Relaxed structures from a DFT study of B on O's site in BeO (P63mc)

They can include metastable forms and reference structures, such as a clean host or a free molecule. Learned potentials proposed many of the starting structures, and made any amorphous part.

A periodic cell (BBe52O51, charge +3), relaxed in r2SCAN with forces of up to 0.14 eV/Å left:
104
Lattice="6.7271 6.991 0 -2.6908 9.3213 0 4.0363 2.3303 8.741" pbc="T T T"
Be 1.362 3.92 0.018
Be 0.002 6.239 0.03
Be 2.689 6.248 0.033
Be -1.32 8.546 0.005
Be 1.342 8.579 0.039
Be -0.004 10.905 0.028
Be 2.668 10.922 0.021
Be 5.38 10.903 0.021
Be 1.328 13.206 0.03
Be 4.044 13.201 0.025
Be 3.962 8.643 0.086
B 5.813 7.553 1.239
O 5.444 6.227 1.571
O 1.346 3.927 1.69
O 4.015 3.936 1.7
O 0 6.243 1.686
O 2.712 6.276 1.688
O -1.35 8.571 1.668
O 1.342 8.583 1.688
O -0.061 10.912 1.699
O 2.647 10.949 1.682
O 5.371 10.896 1.692
O 4.031 13.237 1.685
O 3.994 8.653 1.751
Be 2.682 3.142 2.228
Be 1.362 5.523 2.214
Be 3.992 5.474 2.229
Be 0.021 7.786 2.221
Be 1.332 10.126 2.216
Be 3.946 10.248 2.23
Be 2.671 12.491 2.218
Be 5.373 12.504 2.228
Be 4.089 14.746 2.243
Be 2.658 7.81 2.266
Be -1.246 10.024 2.284
Be 6.739 10.445 2.282
Be 5.287 8.498 2.661
O 6.698 10.108 3.823
O 2.691 3.151 3.945
O 1.34 5.475 3.858
O 4.043 5.483 3.867
O -0.016 7.801 3.863
O 2.674 7.804 3.895
O 8.049 7.8 3.868
O 1.335 10.128 3.86
O 4.032 10.128 3.867
O 2.683 12.469 3.881
O 5.378 12.459 3.867
O 4.023 14.803 3.856
O 5.35 7.856 4.009
Be 4.075 3.947 4.35
Be 1.314 3.957 4.381
Be 2.676 6.262 4.412
Be 5.385 6.261 4.413
Be 1.323 8.567 4.41
Be 0.005 10.858 4.374
Be 2.672 10.907 4.4
Be 5.345 10.931 4.438
Be 4.042 13.245 4.403
Be 6.718 13.248 4.413
Be 5.372 15.543 4.417
Be 3.954 8.588 4.518
Be 6.749 8.573 4.484
O 1.333 8.569 6.049
O 9.413 8.559 6.049
O 2.704 10.891 6.034
O 8.06 10.908 6.038
O 4.047 13.235 6.04
O 5.369 15.562 6.048
Be 2.657 3.115 6.117
O 2.679 6.249 6.052
O 5.387 6.256 6.052
O 4.015 8.577 6.106
O 6.737 8.591 6.08
O 5.39 10.902 6.061
O 6.727 13.233 6.059
O 4.02 3.909 6.192
Be 2.783 12.402 6.538
Be 4.033 5.576 6.553
Be 2.666 7.804 6.61
Be 5.381 7.81 6.612
Be 8.047 7.771 6.579
Be 1.374 10.1 6.552
Be 4.051 10.121 6.611
Be 6.722 10.132 6.618
Be 5.393 12.461 6.598
Be 8.063 12.474 6.59
Be 4.036 14.784 6.591
Be 6.718 14.787 6.585
Be 4.095 3.94 8.085
O 4.041 5.486 8.22
O 6.719 5.454 8.245
O 8.058 7.77 8.217
O 4.049 10.124 8.247
O 2.717 12.432 8.2
O 8.079 12.451 8.249
O 6.72 14.791 8.24
O 8.101 17.083 8.194
O 2.688 7.779 8.254
O 5.389 7.799 8.257
O 6.764 10.138 8.265
O 5.378 12.46 8.252
Be 9.42 8.369 8.614
O 9.529 10.092 8.595

A periodic cell (BBe52O51, charge +3), relaxed in r2SCAN with forces of up to 0.16 eV/Å left:
104
Lattice="6.7271 6.991 0 -2.6908 9.3213 0 4.0363 2.3303 8.741" pbc="T T T"
Be 1.35 8.549 0
Be 2.694 10.881 0.005
Be 1.34 13.207 0.006
Be 4.017 13.181 0.003
Be 0.064 10.931 0.068
B 0.566 0.657 1.067
O -0.002 6.238 1.649
O 5.363 6.207 1.629
O 4.078 8.549 1.642
O -1.482 8.735 1.597
O 5.406 10.876 1.642
O 1.351 3.873 1.652
O 4.041 3.889 1.676
O 2.688 6.225 1.655
O 1.351 8.556 1.661
O 0.053 10.9 1.722
O 2.723 10.883 1.671
O 4.037 13.227 1.67
Be 2.711 3.148 2.224
Be 4.005 5.438 2.186
Be 1.363 5.451 2.186
Be 0.173 7.682 2.249
Be 5.329 7.718 2.196
Be 2.723 7.771 2.188
Be 1.432 10.097 2.215
Be 4.068 10.096 2.188
Be 6.739 10.303 2.244
Be 2.693 12.431 2.193
Be 5.38 12.451 2.189
Be 3.957 14.736 2.224
Be -1.015 10.106 2.513
O 1.342 5.445 3.826
O 4.042 5.452 3.846
O -0.003 7.777 3.824
O 2.697 7.78 3.827
O 5.412 7.779 3.804
O 1.357 10.1 3.85
O 4.049 10.099 3.833
O 6.734 10.091 3.811
O 5.388 12.431 3.829
O 4.05 14.774 3.829
O 2.696 3.122 3.878
O 2.685 12.443 3.923
O 8.113 7.777 3.961
Be 4.007 3.928 4.32
Be 2.709 10.828 4.345
Be 4.087 13.233 4.348
Be 1.336 3.907 4.379
Be 2.678 6.238 4.361
Be 5.397 6.236 4.369
Be 1.359 8.544 4.392
Be 4.044 8.546 4.368
Be 6.718 8.562 4.401
Be 0.052 10.897 4.449
Be 5.376 10.882 4.379
Be 6.727 13.196 4.389
Be 5.387 15.512 4.434
O 2.67 6.239 6
O 5.395 6.237 6.004
O 1.334 8.546 6.025
O 4.037 8.547 6.015
O 9.417 8.54 6.044
O 6.72 8.562 6.029
O 2.688 10.866 6.027
O 5.372 10.886 6.021
O 8.045 10.886 6.006
O 4.035 13.213 6.02
O 6.714 13.21 6.028
O 5.372 15.521 6.046
Be 2.715 12.414 6.078
O 4.035 3.893 6.159
Be 4.03 5.588 6.49
Be 9.298 10.05 6.505
Be 1.324 10.075 6.548
Be 4.06 10.085 6.534
Be 2.678 7.786 6.554
Be 5.386 7.79 6.561
Be 8.046 7.753 6.562
Be 6.706 10.11 6.566
Be 5.383 12.429 6.568
Be 8.056 12.444 6.554
Be 4.03 14.767 6.572
Be 6.72 14.753 6.574
Be 3.933 3.962 7.941
O 4.02 5.491 8.144
O 6.702 5.418 8.227
O 2.678 7.778 8.212
O 5.374 7.769 8.21
O 8.043 7.756 8.207
O 4.036 10.097 8.201
O 6.714 10.111 8.214
O 9.367 10.083 8.153
O 5.341 12.435 8.231
O 8.064 12.434 8.206
O 6.714 14.755 8.225
O 8.054 17.076 8.199
O 2.504 12.444 8.525
Be 2.694 10.732 8.604
Be 5.374 6.224 8.732
Be 4.036 8.525 8.729
Be 9.363 8.514 8.704
Be 6.71 8.554 8.739
Be 8.056 10.89 8.735
Be 9.401 13.217 8.725

A periodic cell (BBe112O111, charge +2, net moment 1 μB), relaxed in r2SCAN:
224
Lattice="-1.3454 11.6517 -4.3705 -9.4179 6.991 4.3705 9.4179 -2.3303 8.741" pbc="T T T"
B -1.345 11.908 -2.954
O -2.55 10.986 -2.761
O -0.141 10.985 -2.761
O -1.345 8.539 -2.718
O -4.033 13.216 -2.71
Be -1.346 9.962 -2.088
Be -2.863 12.479 -2.006
O -0.001 3.046 -0.506
O -1.341 5.418 -0.528
O -2.685 7.762 -0.533
O -0.003 7.759 -0.531
O -4.027 10.104 -0.543
O -1.346 10.091 -0.517
O 1.334 10.102 -0.543
O -5.385 12.433 -0.528
O -2.719 12.436 -0.467
O -6.733 14.759 -0.529
Be 0 1.452 -0.182
Be -1.344 3.86 -0.01
Be -2.691 6.2 0
Be -0.001 6.198 0.003
Be -4.032 8.529 0.011
Be -1.345 8.513 0.033
Be 1.342 8.528 0.014
Be -5.394 10.883 0.015
Be 0.008 10.862 0.05
Be -6.741 13.206 0.006
Be -1.346 13.209 0.04
Be -8.077 15.53 -0.012
Be -5.395 15.543 0.005
Be -2.7 10.862 0.05
Be -4.078 13.226 0.058
O -5.379 6.216 1.649
O 4.03 8.546 1.648
O -6.709 8.553 1.622
O -4.034 3.885 1.657
O -1.338 3.869 1.661
O 1.337 3.87 1.662
O -2.692 6.214 1.652
O -0.001 6.209 1.657
O 2.689 6.215 1.652
O -4.03 8.546 1.65
O -1.344 8.539 1.661
O 1.342 8.543 1.653
O -8.074 10.866 1.656
O -5.379 10.877 1.654
O -2.69 10.871 1.666
O -0.003 10.87 1.666
O 2.682 10.875 1.653
O -9.417 13.201 1.656
O -6.734 13.204 1.657
O -4.048 13.212 1.676
O -1.347 13.208 1.661
O -5.392 15.539 1.654
O -8.088 15.552 1.653
Be -2.711 3.126 2.202
Be 2.71 3.126 2.203
Be -4.04 5.441 2.186
Be 4.039 5.44 2.187
Be -1.361 5.47 2.192
Be 1.36 5.471 2.192
Be -5.376 7.77 2.176
Be -2.692 7.769 2.195
Be 0.002 7.769 2.199
Be 2.69 7.772 2.188
Be -6.723 10.097 2.18
Be -4.039 10.096 2.199
Be -1.346 10.091 2.211
Be 1.345 10.094 2.201
Be 4.028 10.099 2.178
Be -8.074 12.417 2.188
Be -5.39 12.426 2.201
Be -2.697 12.43 2.205
Be 0.003 12.429 2.205
Be -9.413 14.731 2.193
Be -6.722 14.745 2.19
Be -4.045 14.764 2.201
Be -7.962 17.029 2.231
Be -0.001 3.373 2.287
Be 1.516 0.829 2.365
O -8.017 7.76 3.735
O 4.038 0.78 3.841
O -2.698 3.108 3.848
O 0 3.099 3.83
O 2.696 3.108 3.847
O 5.383 3.108 3.838
O -6.728 5.434 3.832
O -4.041 5.439 3.838
O -1.347 5.433 3.836
O 1.346 5.433 3.838
O 4.039 5.44 3.84
O -5.376 7.769 3.836
O -2.69 7.766 3.839
O 0 7.764 3.841
O 2.692 7.768 3.839
O 5.381 7.766 3.832
O -6.727 10.094 3.84
O -4.039 10.097 3.841
O -1.347 10.097 3.846
O 1.344 10.097 3.842
O 4.03 10.099 3.838
O -8.08 12.409 3.843
O -5.388 12.425 3.843
O -2.695 12.426 3.841
O 0.001 12.426 3.841
O -6.738 14.756 3.836
O -4.046 14.758 3.838
O 1.372 0.784 3.903
Be -8.061 6.216 4.21
Be 6.716 8.547 4.21
Be -6.713 8.548 4.34
Be 4.045 -0.769 4.386
Be 2.732 1.574 4.429
Be 5.392 1.559 4.375
Be -1.371 3.894 4.397
Be 1.37 3.894 4.397
Be 4.05 3.89 4.376
Be -5.378 6.22 4.357
Be -2.695 6.219 4.374
Be -0.001 6.218 4.378
Be 2.695 6.218 4.372
Be 5.384 6.21 4.357
Be -4.029 8.547 4.371
Be -1.345 8.545 4.378
Be 1.343 8.546 4.373
Be 4.03 8.549 4.356
Be -8.075 10.852 4.361
Be -5.38 10.875 4.374
Be -2.692 10.873 4.379
Be -0.001 10.873 4.379
Be 2.683 10.876 4.372
Be -6.73 13.197 4.371
Be -4.04 13.201 4.372
Be -1.347 13.197 4.367
Be 1.346 13.202 4.372
Be -5.388 15.535 4.369
O 6.707 -0.771 5.994
O 2.698 1.559 6.046
O 5.381 1.554 6.024
O -1.35 3.881 6.024
O 1.347 3.883 6.025
O 4.04 3.888 6.023
O 6.729 3.881 6.026
O -5.4 6.222 6.022
O -2.695 6.213 6.021
O 0.001 6.212 6.021
O 2.697 6.217 6.021
O 5.397 6.233 6.022
O -4.037 8.544 6.023
O -1.344 8.541 6.024
O 1.348 8.543 6.021
O -6.733 8.557 6.03
O 4.052 8.551 6.022
O -5.386 10.876 6.027
O -2.693 10.872 6.028
O 0 10.871 6.028
O 2.689 10.874 6.027
O -4.04 13.202 6.023
O -1.346 13.195 6.015
O 1.347 13.203 6.024
O -2.699 15.525 5.998
Be 6.722 0.775 6.548
Be -2.693 12.423 6.55
Be 0 12.422 6.55
Be -1.347 14.745 6.498
Be -4.049 14.752 6.529
Be 4.042 0.775 6.571
Be -0.001 3.11 6.567
Be 2.697 3.111 6.57
Be 5.382 3.102 6.558
Be 8.073 3.095 6.557
Be -4.024 5.436 6.557
Be -1.345 5.441 6.556
Be 1.345 5.44 6.556
Be 4.03 5.427 6.555
Be 6.723 5.412 6.563
Be 5.267 7.708 6.601
Be -5.352 7.776 6.566
Be -2.685 7.77 6.556
Be -0.001 7.768 6.556
Be 2.673 7.767 6.556
Be -4.032 10.1 6.559
Be -1.346 10.094 6.558
Be 1.338 10.095 6.559
Be 4.004 10.106 6.566
Be 2.686 12.429 6.558
O 8.017 -1.561 8.105
O 4.039 0.775 8.214
O 6.726 0.772 8.21
O -0.001 3.103 8.203
O 2.698 3.106 8.208
O 5.384 3.104 8.207
O -4.049 5.438 8.199
O -1.351 5.436 8.2
O 1.35 5.437 8.2
O 4.048 5.439 8.198
O -2.692 7.771 8.203
O 0.001 7.769 8.205
O 2.697 7.774 8.201
O -1.345 10.097 8.211
O 1.344 10.097 8.211
O -2.691 12.428 8.209
O -0.002 12.427 8.209
O -1.345 14.751 8.163
Be 6.713 -0.773 8.711
Be 5.379 1.554 8.742
Be -1.35 3.879 8.722
Be 1.349 3.878 8.721
Be 4.041 3.883 8.739
Be -2.699 6.219 8.723
Be -0.001 6.216 8.717
Be 2.7 6.218 8.723
Be -1.345 8.542 8.739
Be 1.342 8.543 8.74
Be -2.688 10.868 8.74
Be -0.002 10.867 8.74
Be -1.346 13.192 8.716
O 1.35 3.874 10.368
O 0 6.209 10.367
O -1.342 8.535 10.399
Be -1.371 5.439 10.841
Be 1.371 5.439 10.841
Be 2.7 3.101 10.899
Be 0.001 7.756 10.912

A periodic cell (BBe52O51, charge +2, net moment 1 μB), relaxed in r2SCAN with forces of up to 0.17 eV/Å left:
104
Lattice="6.7271 6.991 0 -2.6908 9.3213 0 4.0363 2.3303 8.741" pbc="T T T"
Be -0.001 6.202 0.01
Be 2.681 6.206 0.004
Be 1.323 8.533 0.006
Be -0.007 10.867 0.003
Be 2.666 10.868 0.009
Be 1.347 13.189 0.01
Be 4.021 13.194 0
Be 1.411 3.899 0.084
B 6.282 9.402 1.188
O 5.382 6.238 1.642
O 3.955 8.533 1.644
O 4.067 3.892 1.67
O 1.452 3.992 1.728
O -0.002 6.215 1.671
O 2.703 6.241 1.663
O 1.317 8.549 1.66
O -1.369 8.577 1.651
O 5.447 10.679 1.651
O -0.016 10.904 1.658
O 2.701 10.872 1.664
O 4.058 13.193 1.659
Be 5.296 7.779 2.143
Be 2.748 3.132 2.225
Be 4.037 5.448 2.189
Be 1.391 5.524 2.224
Be -0.006 7.787 2.201
Be 2.651 7.771 2.199
Be 3.972 10.043 2.231
Be -1.228 10.061 2.234
Be 1.348 10.095 2.191
Be 2.705 12.424 2.195
Be 5.392 12.541 2.235
Be 4.023 14.779 2.186
Be 6.955 10.374 2.472
O -0.013 7.771 3.843
O 2.684 7.774 3.848
O 5.392 7.792 3.798
O 8.054 7.782 3.82
O 1.339 10.097 3.831
O 4.038 10.099 3.847
O 2.698 12.423 3.846
O 5.382 12.422 3.832
O 4.036 14.76 3.829
O 2.7 3.114 3.871
O 4.039 5.443 3.871
O 1.347 5.462 3.865
O 6.757 10.146 3.951
Be 4.053 3.861 4.345
Be 5.409 6.237 4.335
Be 2.675 6.244 4.362
Be 1.336 8.548 4.382
Be 4.033 8.548 4.377
Be 6.721 8.551 4.388
Be 0.003 10.865 4.374
Be 2.682 10.863 4.377
Be 5.357 10.887 4.425
Be 4.033 13.211 4.377
Be 6.723 13.218 4.4
Be 5.374 15.529 4.383
Be 1.383 3.925 4.451
O 2.694 6.206 6.045
O 5.375 6.207 6.021
O 1.339 8.528 6.03
O 4.036 8.529 6.026
O 6.712 8.528 6.029
O 9.401 8.514 6.002
O 2.683 10.853 6.018
O 5.358 10.876 6.046
O 8.062 10.879 6.047
O 4.036 13.201 6.021
O 6.72 13.198 6.037
O 5.366 15.525 6.027
O 4.032 3.871 6.064
Be 4.037 5.435 6.226
Be 2.626 3.05 6.502
Be 2.736 12.384 6.512
Be 8.054 7.746 6.563
Be 2.688 7.777 6.553
Be 5.373 7.763 6.575
Be 1.333 10.077 6.551
Be 4.027 10.08 6.569
Be 6.699 10.085 6.565
Be 5.377 12.425 6.576
Be 8.051 12.421 6.566
Be 4.037 14.747 6.568
Be 6.716 14.752 6.564
O 9.346 10.013 8.125
O 6.707 5.423 8.227
O 2.69 7.737 8.221
O 5.36 7.729 8.228
O 8.047 7.735 8.215
O 4.019 10.071 8.22
O 6.693 10.08 8.207
O 2.697 12.379 8.179
O 5.366 12.422 8.223
O 8.059 12.413 8.213
O 6.722 14.744 8.217
O 8.06 17.066 8.209
Be 3.994 3.697 8.326
O 4.015 5.296 8.556
Be 9.388 8.491 8.73
Be 2.682 10.836 8.738
Be 8.025 10.843 8.726
Be 9.33 13.229 8.685

A periodic cell (BBe52O51, charge +2, net moment 1 μB), relaxed in r2SCAN with forces of up to 0.12 eV/Å left:
104
Lattice="6.7271 6.991 0 -2.6908 9.3213 0 4.0363 2.3303 8.741" pbc="T T T"
Be 0.009 6.192 0.027
Be 2.703 6.207 0.035
Be 1.353 8.534 0.01
Be 2.691 10.88 0.021
Be 1.361 13.216 0.026
Be 4.046 13.202 0.017
Be 1.381 3.848 0.097
Be 5.43 6.206 0.096
Be 4.016 8.573 0.083
Be 5.345 10.873 0.084
B 6.471 8.692 0.906
O -1.357 8.554 1.627
O -0.012 10.891 1.648
O 1.339 3.885 1.742
O 4.019 3.895 1.717
O -0.009 6.225 1.671
O 2.681 6.214 1.696
O 5.359 6.221 1.74
O 1.321 8.546 1.656
O 3.947 8.567 1.712
O 2.67 10.89 1.669
O 5.319 10.942 1.713
O 4.023 13.233 1.666
Be -1.354 10.094 2.103
Be 2.674 3.098 2.196
Be 4.014 5.449 2.206
Be 1.324 5.462 2.209
Be -0.013 7.781 2.192
Be 2.634 7.778 2.216
Be 1.335 10.091 2.177
Be 3.996 10.121 2.232
Be 2.703 12.43 2.18
Be 5.365 12.477 2.216
Be 4.041 14.774 2.199
Be 5.242 7.783 2.264
Be 6.645 10.211 2.265
O 8.035 7.782 3.789
O 1.333 10.091 3.828
O 4.051 14.768 3.841
O 1.325 5.457 3.853
O -0.009 7.782 3.851
O 2.672 7.773 3.863
O 5.372 7.787 3.856
O 4.029 10.096 3.865
O 6.702 10.105 3.857
O 2.706 12.424 3.854
O 5.386 12.44 3.859
O 2.693 3.108 3.962
O 4.035 5.433 3.967
Be 4.086 3.856 4.229
Be 5.458 6.255 4.348
Be -0.019 10.788 4.322
Be 1.267 3.935 4.351
Be 2.614 6.26 4.362
Be 1.332 8.545 4.394
Be 4.019 8.553 4.407
Be 6.719 8.555 4.389
Be 2.687 10.84 4.359
Be 5.354 10.889 4.405
Be 4.072 13.223 4.364
Be 6.708 13.231 4.398
Be 5.385 15.546 4.377
Be 2.646 3.073 5.967
Be 4.045 5.488 5.987
O 2.684 6.213 6.026
O 5.408 6.211 6.018
O 1.353 8.542 6.047
O 4.049 8.515 6.047
O 6.735 8.54 6.046
O 9.419 8.523 6.004
O 2.707 10.827 5.992
O 5.39 10.869 6.047
O 8.063 10.883 6.017
O 4.09 13.216 5.996
O 6.751 13.21 6.048
O 5.39 15.551 6.04
O 4.04 3.878 6.146
Be 2.895 12.312 6.459
Be 2.697 7.769 6.59
Be 5.391 7.758 6.598
Be 8.075 7.769 6.595
Be 1.355 10.082 6.571
Be 4.062 10.057 6.572
Be 6.727 10.084 6.588
Be 5.428 12.425 6.574
Be 8.076 12.431 6.596
Be 4.067 14.76 6.575
Be 6.734 14.765 6.581
Be 4.142 3.818 7.785
O 2.808 12.364 8.051
O 6.737 5.437 8.23
O 2.708 7.728 8.232
O 5.387 7.714 8.249
O 4.06 10.062 8.211
O 6.768 10.088 8.232
O 5.41 12.422 8.219
O 8.091 12.416 8.239
O 6.732 14.765 8.236
O 8.082 17.096 8.217
O 8.111 7.8 8.252
O 4.05 5.21 8.606
O 9.619 10.201 8.607
Be 2.718 10.853 8.722
Be 4.065 13.198 8.726

A periodic cell (BBe52O51, charge +5), relaxed in r2SCAN:
104
Lattice="6.7271 6.991 0 -2.6908 9.3213 0 4.0363 2.3303 8.741" pbc="T T T"
Be 2.684 10.906 0.003
Be 1.336 13.212 0.008
Be 4.043 13.183 0.05
Be 0.026 10.9 0.085
B 4.512 15.896 0.688
O 5.886 6.607 1.436
O -0.001 6.231 1.632
O 4.061 8.561 1.635
O 5.39 10.898 1.648
O 1.342 3.892 1.658
O 4.024 3.893 1.697
O 2.709 6.235 1.653
O -1.322 8.541 1.746
O 1.353 8.56 1.653
O 0.019 10.875 1.713
O 2.708 10.91 1.693
O 4.006 13.252 1.713
Be 2.659 3.095 2.22
Be 1.329 5.493 2.181
Be 0.094 7.71 2.197
Be 2.677 7.794 2.192
Be 1.425 10.098 2.196
Be 4.056 10.122 2.186
Be 2.679 12.443 2.199
Be 5.375 12.476 2.189
Be 3.729 5.28 2.306
Be 5.161 7.724 2.284
Be 6.725 10.482 2.297
Be -0.94 9.929 2.423
Be 4.083 14.694 2.357
O 1.343 5.465 3.819
O 4.035 5.46 3.829
O -0.005 7.789 3.837
O 2.689 7.79 3.829
O 5.386 7.773 3.8
O 4.044 10.109 3.843
O 6.723 10.104 3.795
O 5.393 12.447 3.825
O 2.683 3.134 3.862
O 8.083 7.783 3.866
O 1.349 10.113 3.869
O 4.034 14.774 3.889
O 2.679 12.438 4.021
Be 2.71 10.821 4.272
Be 1.328 3.929 4.375
Be 3.964 3.938 4.362
Be 5.391 6.233 4.409
Be 2.653 6.266 4.39
Be 1.342 8.531 4.371
Be 4.023 8.55 4.374
Be 6.723 8.569 4.378
Be 0.001 10.919 4.395
Be 5.383 10.903 4.374
Be 4.131 13.244 4.387
Be 6.733 13.224 4.395
Be 5.395 15.532 4.453
Be 2.707 12.485 5.867
O 5.387 6.233 6.019
O 2.674 6.256 6.014
O 4.05 8.528 5.994
O 1.337 8.571 6.034
O 6.726 8.566 6.01
O 9.401 8.555 6.023
O 5.409 10.9 5.991
O 8.044 10.914 5.984
O 4.052 13.22 6.029
O 6.718 13.238 6.035
O 4.028 3.916 6.115
O 2.692 10.896 6.146
O 5.373 15.544 6.061
Be 1.279 10.082 6.341
Be 4.024 5.578 6.521
Be 4.226 10.004 6.481
Be 9.305 10.107 6.467
Be 2.683 7.793 6.57
Be 5.401 7.772 6.564
Be 8.028 7.76 6.553
Be 6.736 10.123 6.553
Be 5.398 12.447 6.574
Be 8.051 12.466 6.557
Be 4.028 14.765 6.59
Be 6.717 14.768 6.59
Be 2.837 10.901 7.755
Be 3.968 3.928 8.02
O 4.095 10.103 8.113
O 9.335 10.148 8.088
O 6.7 5.409 8.243
O 4.024 5.463 8.18
O 2.677 7.804 8.221
O 5.384 7.771 8.209
O 8.069 7.783 8.228
O 6.722 10.12 8.205
O 5.337 12.451 8.231
O 8.052 12.467 8.212
O 6.731 14.805 8.247
O 8.17 17.206 8.354
Be 9.295 8.65 8.59
O 2.454 12.301 8.593
Be 5.373 6.223 8.733
Be 4.037 8.554 8.714
Be 6.702 8.571 8.721
Be 5.394 10.898 8.729
Be 8.032 10.933 8.704
Be 9.4 13.226 8.723

A periodic cell (BBe52O51, charge +5), relaxed in HSE06:
104
Lattice="6.7271 6.991 0 -2.6908 9.3213 0 4.0363 2.3303 8.741" pbc="T T T"
O 1.364 3.861 1.626
O 4.049 3.863 1.617
O 0.025 6.196 1.612
O 2.716 6.204 1.607
O 5.393 6.209 1.619
O -1.341 8.548 1.634
O 1.349 8.541 1.614
O 4.063 8.532 1.635
O 0.015 10.861 1.629
O 2.73 10.862 1.627
O 5.412 10.861 1.632
O 4.045 13.21 1.613
Be 4.029 5.377 2.147
Be 1.387 5.462 2.143
Be 0.034 7.721 2.146
Be 2.645 7.745 2.118
Be 1.417 10.092 2.147
Be 4.053 10.098 2.127
Be 2.71 12.422 2.148
Be 5.375 12.484 2.116
Be 2.73 3.096 2.163
Be 5.088 7.566 2.239
Be 6.755 10.45 2.239
Be 4.043 14.738 2.158
Be -0.997 9.901 2.255
O 2.725 3.107 3.819
O 1.35 5.407 3.793
O 4.064 5.447 3.806
O 2.677 7.738 3.772
O -0.002 7.777 3.796
O 5.517 7.827 3.775
O 7.991 7.818 3.785
O 6.743 9.95 3.776
O 1.342 10.089 3.802
O 4.077 10.072 3.838
O 2.711 12.416 3.816
O 5.412 12.446 3.774
O 4.05 14.741 3.806
Be 3.899 8.528 4.243
B 6.798 8.503 4.195
Be 5.332 10.995 4.242
Be 4.075 3.882 4.336
Be 2.695 6.189 4.333
Be 1.325 8.541 4.346
Be 2.669 10.886 4.342
Be 4.042 13.196 4.332
Be 6.759 13.213 4.343
Be 1.447 3.904 4.362
Be 5.42 6.12 4.361
Be 0.074 10.918 4.37
Be 5.378 15.438 4.38
Be 5.342 9.343 5.481
O 6.675 8.569 5.75
O 4.113 8.562 5.948
O 5.407 10.797 5.949
O 4.053 3.875 6.038
O 2.711 6.227 5.977
O 5.401 6.171 5.978
O 1.364 8.541 5.987
O 9.412 8.531 5.979
O 2.679 10.873 5.988
O 8.114 10.889 5.979
O 4.069 13.18 5.98
O 6.747 13.191 5.985
O 5.388 15.525 5.986
Be 2.693 3.076 6.499
Be 4.031 5.449 6.488
Be 1.341 10.081 6.541
Be 2.739 12.417 6.491
Be 8.1 12.458 6.536
Be 4.067 14.72 6.546
Be 6.751 14.743 6.538
Be 5.354 7.582 6.613
Be 2.63 7.732 6.552
Be 8.175 7.691 6.55
Be 6.865 10.232 6.617
Be 5.41 12.504 6.555
Be 3.894 10.173 6.66
O 8.08 7.762 8.145
Be 4.056 3.876 8.18
O 4.054 5.431 8.168
O 6.742 5.417 8.178
O 5.406 7.746 8.163
O 2.714 7.76 8.164
O 4.035 10.098 8.202
O 6.756 10.091 8.167
O 9.433 10.089 8.17
O 2.709 12.42 8.172
O 5.401 12.413 8.166
O 8.099 12.419 8.179
O 6.744 14.747 8.17
O 8.08 17.086 8.177
Be 5.414 6.177 8.712
Be 4.045 8.53 8.716
Be 6.755 8.526 8.706
Be 9.434 8.528 8.693
Be 2.672 10.874 8.726
Be 5.392 10.881 8.719
Be 8.107 10.885 8.71
Be 4.059 13.197 8.7
Be 6.751 13.204 8.708
Be 9.432 13.2 8.69
Be 5.402 15.511 8.707
Be 8.076 15.53 8.705

A periodic cell (BBe52O51, charge +4, net moment 1 μB), relaxed in HSE06:
104
Lattice="6.7271 6.991 0 -2.6908 9.3213 0 4.0363 2.3303 8.741" pbc="T T T"
O 1.355 3.856 1.625
O 4.052 3.874 1.617
O 0.022 6.208 1.614
O 2.706 6.196 1.608
O 5.4 6.218 1.619
O 1.36 8.538 1.616
O 4.067 8.531 1.635
O -1.343 8.553 1.634
O 0.008 10.863 1.627
O 2.717 10.86 1.625
O 5.41 10.858 1.632
O 4.052 13.203 1.612
Be 1.364 5.437 2.147
Be 4.042 5.411 2.147
Be 2.671 7.737 2.12
Be 5.302 7.691 2.132
Be 0.025 7.752 2.149
Be 4.049 10.095 2.116
Be 6.749 10.201 2.131
Be 2.71 12.422 2.146
Be 5.394 12.461 2.117
Be 2.724 3.1 2.153
Be -1.202 10.022 2.156
Be 1.383 10.088 2.15
Be 4.045 14.74 2.152
O 2.718 3.103 3.81
O 1.35 5.408 3.8
O 4.063 5.448 3.804
O 2.68 7.737 3.777
O 0.001 7.777 3.801
O 5.516 7.829 3.797
O 7.986 7.82 3.802
O 6.741 9.949 3.797
O 1.346 10.091 3.807
O 4.081 10.069 3.834
O 2.714 12.413 3.808
O 5.41 12.444 3.778
O 4.05 14.744 3.807
Be 3.935 8.507 4.202
B 6.794 8.505 4.209
Be 5.366 10.975 4.201
Be 4.071 3.881 4.33
Be 2.699 6.186 4.332
Be 1.332 8.543 4.342
Be 2.675 10.884 4.342
Be 4.042 13.195 4.332
Be 6.757 13.213 4.339
Be 1.432 3.897 4.35
Be 5.414 6.134 4.351
Be 0.06 10.908 4.356
Be 5.382 15.462 4.362
Be 5.34 9.344 5.477
O 6.676 8.571 5.783
O 4.052 3.875 5.997
O 2.715 6.222 5.983
O 5.399 6.17 5.981
O 1.366 8.54 5.988
O 9.413 8.537 5.98
O 4.114 8.563 5.952
O 5.408 10.796 5.953
O 2.678 10.878 5.993
O 8.116 10.886 5.981
O 4.063 13.18 5.984
O 6.745 13.191 5.987
O 5.388 15.529 5.984
Be 2.719 3.093 6.513
Be 4.033 5.419 6.504
Be 2.641 7.732 6.546
Be 8.172 7.7 6.548
Be 1.34 10.084 6.537
Be 2.711 12.434 6.508
Be 5.405 12.493 6.548
Be 8.101 12.452 6.534
Be 4.065 14.722 6.543
Be 6.748 14.745 6.534
Be 5.353 7.583 6.615
Be 6.869 10.221 6.618
Be 3.897 10.178 6.657
O 8.079 7.763 8.147
O 4.053 5.428 8.176
O 6.744 5.419 8.177
O 5.403 7.747 8.166
O 2.715 7.762 8.163
O 4.035 10.099 8.201
O 6.755 10.089 8.171
O 9.436 10.091 8.178
O 2.704 12.422 8.18
O 5.399 12.411 8.163
O 8.096 12.421 8.179
O 6.743 14.748 8.169
O 8.08 17.085 8.175
Be 4.054 3.877 8.449
Be 5.413 6.18 8.72
Be 4.044 8.532 8.725
Be 6.752 8.524 8.716
Be 9.434 8.528 8.702
Be 2.673 10.873 8.733
Be 5.393 10.88 8.727
Be 8.105 10.883 8.717
Be 4.059 13.198 8.707
Be 6.747 13.203 8.71
Be 9.43 13.202 8.698
Be 5.401 15.515 8.711
Be 8.077 15.529 8.708
